Relaxed structures: FeMo2

The Fe and Mo atoms of FeMo2 were arranged in different patterns on the sites that they share. All patterns used one cell of 6 atoms, and the atoms and the lattice relaxed.

FeMo2 (P-3m1), P-3m1 order with 67% unlike pairs, spin-polarized, relaxed in MS2 (VASP):
{"group": "P-3m1", "cell": {"a": 4.307, "c": 5.278}, "sites": [["Fe", "2d", "1/3", "2/3", 0.3327], ["Mo", "1a", 0, 0, 0], ["Mo", "1b", 0, 0, 0.5], ["Mo", "2d", "1/3", "2/3", 0.8197]]}

FeMo2 (P-3m1), P-3m1 order with 67% unlike pairs, spin-polarized, relaxed in vdW-DF-cx (SIESTA):
{"group": "P-3m1", "cell": {"a": 4.3, "c": 5.265}, "sites": [["Fe", "2d", "1/3", "2/3", 0.3353], ["Mo", "1a", 0, 0, 0], ["Mo", "1b", 0, 0, 0.5], ["Mo", "2d", "1/3", "2/3", 0.8219]]}

FeMo2 (P-3m1), P-3m1 order with 50% unlike pairs, spin-polarized, relaxed in PBEsol (VASP):
{"group": "P-3m1", "cell": {"a": 4.347, "c": 2.576}, "sites": [["Fe", "1a", 0, 0, 0], ["Mo", "2d", "1/3", "2/3", 0.6638]]}

FeMo2 (P-3m1), P-3m1 order with 50% unlike pairs, spin-polarized, relaxed in MS2 (VASP):
{"group": "P-3m1", "cell": {"a": 4.374, "c": 2.595}, "sites": [["Fe", "1a", 0, 0, 0], ["Mo", "2d", "1/3", "2/3", 0.6674]]}

FeMo2 (P-3m1), P-3m1 order with 50% unlike pairs, spin-polarized, relaxed in vdW-DF-cx (SIESTA):
{"group": "P-3m1", "cell": {"a": 4.36, "c": 2.588}, "sites": [["Fe", "1a", 0, 0, 0], ["Mo", "2d", "1/3", "2/3", 0.6621]]}

FeMo2 (P-3m1), P-3m1 order with 42% unlike pairs, spin-polarized, relaxed in PBEsol (VASP):
{"group": "P-3m1", "cell": {"a": 4.275, "c": 5.295}, "sites": [["Fe", "2d", "1/3", "2/3", 0.0786], ["Mo", "2c", 0, 0, 0.2439], ["Mo", "2d", "1/3", "2/3", 0.5882]]}

FeMo2 (P-3m1), P-3m1 order with 42% unlike pairs, spin-polarized, relaxed in MS2 (VASP):
{"group": "P-3m1", "cell": {"a": 4.306, "c": 5.33}, "sites": [["Fe", "2d", "1/3", "2/3", 0.0781], ["Mo", "2c", 0, 0, 0.2448], ["Mo", "2d", "1/3", "2/3", 0.5873]]}

FeMo2 (P-3m1), P-3m1 order with 42% unlike pairs, spin-polarized, relaxed in vdW-DF-cx (SIESTA):
{"group": "P-3m1", "cell": {"a": 4.293, "c": 5.312}, "sites": [["Fe", "2d", "1/3", "2/3", 0.0788], ["Mo", "2c", 0, 0, 0.2439], ["Mo", "2d", "1/3", "2/3", 0.5885]]}
